Relaxed structures: Ni2B

In Ni2B, one B atom in 8 was replaced by C, O or P. All runs used one cell of 24 atoms, in which the atoms and the lattice relaxed.

C substituting for B in Ni2B (I4/mcm), 1 in 8, relaxed in PBEsol (VASP):
{"group": "I422", "cell": {"a": 6.927, "c": 8.48}, "sites": [["B", "2b", 0, 0, 0.5], ["B", "4c", 0, 0.5, 0], ["B", "4d", 0, 0.5, 0.25], ["B", "4e", 0, 0, 0.265], ["C", "2a", 0, 0, 0], ["Ni", "16k", 0.078, 0.245, 0.1248], ["Ni", "16k", 0.0816, 0.2523, 0.6243]]}

O substituting for B in Ni2B (I4/mcm), 1 in 8, relaxed in PBEsol (VASP):
{"group": "I422", "cell": {"a": 6.962, "c": 8.54}, "sites": [["B", "2b", 0, 0, 0.5], ["B", "4c", 0, 0.5, 0], ["B", "4d", 0, 0.5, 0.25], ["B", "4e", 0, 0, 0.2743], ["Ni", "16k", 0.075, 0.2555, 0.1306], ["Ni", "16k", 0.0864, 0.252, 0.6215], ["O", "2a", 0, 0, 0]]}

P substituting for B in Ni2B (I4/mcm), 1 in 8, relaxed in PBEsol (VASP):
{"group": "I422", "cell": {"a": 7.03, "c": 8.515}, "sites": [["B", "2b", 0, 0, 0.5], ["B", "4c", 0, 0.5, 0], ["B", "4d", 0, 0.5, 0.25], ["B", "4e", 0, 0, 0.266], ["Ni", "16k", 0.0808, 0.2582, 0.1291], ["Ni", "16k", 0.0826, 0.2506, 0.6234], ["P", "2a", 0, 0, 0]]}
